Relaxed structures: MgCd2ZnO4

Shear strain was applied to MgCd2ZnO4 between [100] and [010]. The strain is the decrease of the right angle between them, in hundredths of a radian. Indices refer to the conventional cell of the ordered crystal (Pm). Only the atoms relaxed in the strained cells.

MgCd2ZnO4 (Pm), relaxed in RPBE (SIESTA):
{"group": "Pm", "cell": {"a": 5.586, "b": 3.472, "c": 6.1, "beta": 90.09}, "sites": [["Cd", "1a", 0.5026, 0, 0.328], ["Cd", "1a", 0.9995, 0, 0.6728], ["Mg", "1b", 0.5011, 0.5, 0.8369], ["O", "1a", 0.0974, 0, 0.3165], ["O", "1a", 0.5948, 0, 0.6853], ["O", "1b", 0.1424, 0.5, 0.859], ["O", "1b", 0.6406, 0.5, 0.1399], ["Zn", "1b", 0.0004, 0.5, 0.1615]]}

MgCd2ZnO4 (Pm), +1.8% shear strain between [100] and [010], relaxed in r2SCAN (VASP):
8
Lattice="5.4801 0.0493 0.0018 0.0306 3.398 0 -0.0157 -0.0002 6.0037" pbc="T T T"
O 3.532 1.727 0.82
Zn 0.016 1.701 0.967
O 0.544 3.394 1.897
Cd 2.753 0.036 1.97
Cd 5.466 0.06 4.043
O 3.268 3.42 4.123
Mg 2.748 1.724 5.027
O 0.796 1.702 5.174

MgCd2ZnO4 (Pm), +1.8% shear strain between [100] and [010], relaxed in PBEsol (GPAW):
8
Lattice="5.4615 0.0492 0.0001 0.0305 3.3877 0 -0.0176 -0.0002 5.9698" pbc="T T T"
O 3.516 1.723 0.838
Zn 0.015 1.694 0.966
O 0.554 3.383 1.887
Cd 2.741 0.036 1.963
Cd 5.445 0.059 4.009
O 3.27 3.411 4.087
Mg 2.738 1.721 4.995
O 0.772 1.696 5.134

MgCd2ZnO4 (Pm), +1.8% shear strain between [100] and [010], relaxed in RPBE (SIESTA):
8
Lattice="5.5865 0.0504 0.004 0.0312 3.4721 0 -0.0136 -0.0002 6.1002" pbc="T T T"
O 3.592 1.766 0.856
Zn 0.014 1.737 0.986
O 0.571 3.468 1.931
Cd 2.805 0.038 2.004
Cd 5.575 0.058 4.109
O 3.346 3.495 4.183
Mg 2.803 1.763 5.107
O 0.799 1.737 5.241

MgCd2ZnO4 (Pm), +3.6% shear strain between [100] and [010], relaxed in r2SCAN (VASP):
8
Lattice="5.4801 0.0987 0.0018 0.0611 3.398 0 -0.0157 -0.0003 6.0037" pbc="T T T"
O 3.547 1.755 0.82
Zn 0.031 1.702 0.966
O 0.575 3.39 1.897
Cd 2.753 0.071 1.971
Cd 5.467 0.119 4.042
O 3.299 3.441 4.123
Mg 2.763 1.75 5.027
O 0.811 1.705 5.174

MgCd2ZnO4 (Pm), +3.6% shear strain between [100] and [010], relaxed in PBEsol (GPAW):
8
Lattice="5.4615 0.0984 0.0001 0.0609 3.3877 0 -0.0176 -0.0003 5.9698" pbc="T T T"
O 3.532 1.751 0.838
Zn 0.03 1.695 0.966
O 0.584 3.378 1.887
Cd 2.741 0.072 1.963
Cd 5.445 0.117 4.01
O 3.301 3.433 4.086
Mg 2.753 1.747 4.995
O 0.787 1.698 5.134

MgCd2ZnO4 (Pm), +3.6% shear strain between [100] and [010], relaxed in RPBE (SIESTA):
8
Lattice="5.5865 0.1008 0.004 0.0623 3.4721 0 -0.0136 -0.0003 6.1002" pbc="T T T"
O 3.608 1.797 0.854
Zn 0.029 1.737 0.987
O 0.603 3.463 1.932
Cd 2.804 0.076 2.002
Cd 5.575 0.116 4.109
O 3.377 3.52 4.181
Mg 2.818 1.791 5.106
O 0.814 1.738 5.242

MgCd2ZnO4 (Pm), +5.4% shear strain between [100] and [010], relaxed in r2SCAN (VASP):
8
Lattice="5.4801 0.148 0.0018 0.0917 3.398 0 -0.0157 -0.0005 6.0037" pbc="T T T"
O 3.563 1.785 0.82
Zn 0.046 1.697 0.966
O 0.607 3.381 1.897
Cd 2.753 0.109 1.971
Cd 5.466 0.181 4.042
O 3.33 3.465 4.123
Mg 2.777 1.777 5.027
O 0.825 1.71 5.174

MgCd2ZnO4 (Pm), +5.4% shear strain between [100] and [010], relaxed in PBEsol (GPAW):
8
Lattice="5.4615 0.1476 0.0001 0.0914 3.3877 0 -0.0176 -0.0005 5.9698" pbc="T T T"
O 3.547 1.78 0.837
Zn 0.045 1.694 0.967
O 0.616 3.372 1.889
Cd 2.741 0.109 1.962
Cd 5.444 0.177 4.01
O 3.332 3.457 4.085
Mg 2.767 1.774 4.995
O 0.802 1.701 5.135

MgCd2ZnO4 (Pm), +5.4% shear strain between [100] and [010], relaxed in RPBE (SIESTA):
8
Lattice="5.5865 0.1512 0.004 0.0935 3.4721 0.0001 -0.0136 -0.0005 6.1002" pbc="T T T"
O 3.623 1.824 0.857
Zn 0.044 1.735 0.984
O 0.635 3.456 1.931
Cd 2.805 0.11 2.005
Cd 5.575 0.179 4.107
O 3.409 3.545 4.183
Mg 2.833 1.819 5.109
O 0.829 1.744 5.24
